Relaxed structures: W2S2SeTe

One point defect at a time was put into W2S2SeTe: Te vacancy; Se-on-Te antisite; S interstitial. The perfect cell has 24 atoms. Its lattice was held, and the atoms relaxed.

W2S2SeTe (P3m1), relaxed in r2SCAN+D3(BJ) (VASP):
{"group": "P3m1", "cell": {"a": 3.287, "c": 13.024}, "sites": [["S", "1a", 0, 0, 0.6197], ["S", "1c", "2/3", "1/3", 0.3857], ["Se", "1a", 0, 0, 0.8646], ["Te", "1c", "2/3", "1/3", 0.1234], ["W", "1a", 0, 0, 0.271], ["W", "1c", "2/3", "1/3", 0.7356]]}

W2S2SeTe (P3m1), relaxed in rev-vdW-DF2 (VASP):
{"group": "P3m1", "cell": {"a": 3.291, "c": 13.023}, "sites": [["S", "1a", 0, 0, 0.6188], ["S", "1c", "2/3", "1/3", 0.3866], ["Se", "1a", 0, 0, 0.8665], ["Te", "1c", "2/3", "1/3", 0.1215], ["W", "1a", 0, 0, 0.2708], ["W", "1c", "2/3", "1/3", 0.7359]]}

A neutral Te vacancy in W2S2SeTe (P3m1), 24-atom cell, relaxed in r2SCAN+D3(BJ) (VASP):
{"group": "P3m1", "cell": {"a": 6.573, "c": 13.024}, "sites": [["S", "1a", 0, 0, 0.6075], ["S", "1c", "2/3", "1/3", 0.3794], ["S", "3d", 0.0085, 0.5043, 0.6184], ["S", "3d", 0.1669, 0.3338, 0.3793], ["Se", "1c", "2/3", "1/3", 0.1345], ["Se", "3d", 0.1662, 0.3325, 0.1343], ["Te", "3d", 0.501, 0.002, 0.8768], ["W", "1a", 0, 0, 0.2637], ["W", "1c", "2/3", "1/3", 0.7292], ["W", "3d", 0.0001, 0.5, 0.2632], ["W", "3d", 0.1555, 0.3109, 0.7304]]}

A neutral Te vacancy in W2S2SeTe (P3m1), 24-atom cell, relaxed in rev-vdW-DF2 (VASP):
{"group": "P3m1", "cell": {"a": 6.581, "c": 13.023}, "sites": [["S", "1a", 0, 0, 0.3809], ["S", "1b", "1/3", "2/3", 0.6057], ["S", "3d", 0.3421, 0.1711, 0.6172], ["S", "3d", 0.5003, 0.0005, 0.3808], ["Se", "1a", 0, 0, 0.1332], ["Se", "3d", 0.001, 0.5005, 0.1331], ["Te", "3d", 0.3315, 0.1658, 0.878], ["W", "1a", 0, 0, 0.7288], ["W", "1b", "1/3", "2/3", 0.2642], ["W", "3d", 0.023, 0.5115, 0.7302], ["W", "3d", 0.3334, 0.1667, 0.2636]]}

A neutral Se-on-Te antisite in W2S2SeTe (P3m1), 24-atom cell, relaxed in r2SCAN+D3(BJ) (VASP):
{"group": "P3m1", "cell": {"a": 6.573, "c": 13.024}, "sites": [["S", "1a", 0, 0, 0.6139], ["S", "1c", "2/3", "1/3", 0.38], ["S", "3d", 0.001, 0.5005, 0.6166], ["S", "3d", 0.1668, 0.3336, 0.3801], ["Se", "1a", 0, 0, 0.8607], ["Se", "1c", "2/3", "1/3", 0.1352], ["Se", "3d", 0.1663, 0.3326, 0.135], ["Te", "3d", 0.5001, 0.0001, 0.8783], ["W", "1a", 0, 0, 0.2643], ["W", "1c", "2/3", "1/3", 0.7306], ["W", "3d", 0.0002, 0.5001, 0.264], ["W", "3d", 0.1647, 0.3295, 0.7311]]}

A neutral Se-on-Te antisite in W2S2SeTe (P3m1), 24-atom cell, relaxed in rev-vdW-DF2 (VASP):
{"group": "P3m1", "cell": {"a": 6.581, "c": 13.023}, "sites": [["S", "1a", 0, 0, 0.381], ["S", "1b", "1/3", "2/3", 0.613], ["S", "3d", 0.3344, 0.1672, 0.6156], ["S", "3d", 0.5001, 0.0003, 0.381], ["Se", "1a", 0, 0, 0.1334], ["Se", "1b", "1/3", "2/3", 0.8626], ["Se", "3d", 0.0008, 0.5004, 0.1332], ["Te", "3d", 0.3332, 0.1666, 0.8801], ["W", "1a", 0, 0, 0.7307], ["W", "1b", "1/3", "2/3", 0.2642], ["W", "3d", 0.0037, 0.5019, 0.7313], ["W", "3d", 0.3335, 0.1668, 0.2638]]}

A neutral S interstitial in W2S2SeTe (P3m1), 24-atom cell, relaxed in r2SCAN+D3(BJ) (VASP) (doubtful: the cells may differ in a second way, such as a distortion that only some of them made, so their differences needn't come from the stated change):
{"group": "P3m1", "cell": {"a": 6.573, "c": 13.024}, "sites": [["S", "1b", "1/3", "2/3", 0.5839], ["S", "1b", "1/3", "2/3", 0.8007], ["S", "1c", "2/3", "1/3", 0.396], ["S", "3d", 0.1685, 0.3371, 0.3975], ["S", "3d", 0.3297, 0.1648, 0.5876], ["Se", "1c", "2/3", "1/3", 0.1507], ["Se", "3d", 0.1623, 0.3247, 0.1566], ["Te", "1b", "1/3", "2/3", 0.9794], ["Te", "3d", 0.3357, 0.1678, 0.8513], ["W", "1a", 0, 0, 0.2879], ["W", "1a", 0, 0, 0.7036], ["W", "3d", 0.5008, 0.0016, 0.2821], ["W", "3d", 0.5021, 0.0042, 0.6985]]}

A neutral S interstitial in W2S2SeTe (P3m1), 24-atom cell, relaxed in rev-vdW-DF2 (VASP) (doubtful: the cells may differ in a second way, such as a distortion that only some of them made, so their differences needn't come from the stated change):
{"group": "P3m1", "cell": {"a": 6.581, "c": 13.023}, "sites": [["S", "1b", "1/3", "2/3", 0.5823], ["S", "1b", "1/3", "2/3", 0.7998], ["S", "1c", "2/3", "1/3", 0.3981], ["S", "3d", 0.1687, 0.3374, 0.3994], ["S", "3d", 0.3294, 0.1647, 0.5854], ["Se", "1c", "2/3", "1/3", 0.1497], ["Se", "3d", 0.1621, 0.3243, 0.1559], ["Te", "1b", "1/3", "2/3", 0.9804], ["Te", "3d", 0.3355, 0.1678, 0.8524], ["W", "1a", 0, 0, 0.2891], ["W", "1a", 0, 0, 0.7026], ["W", "3d", 0.5009, 0.0018, 0.283], ["W", "3d", 0.5027, 0.0054, 0.6976]]}
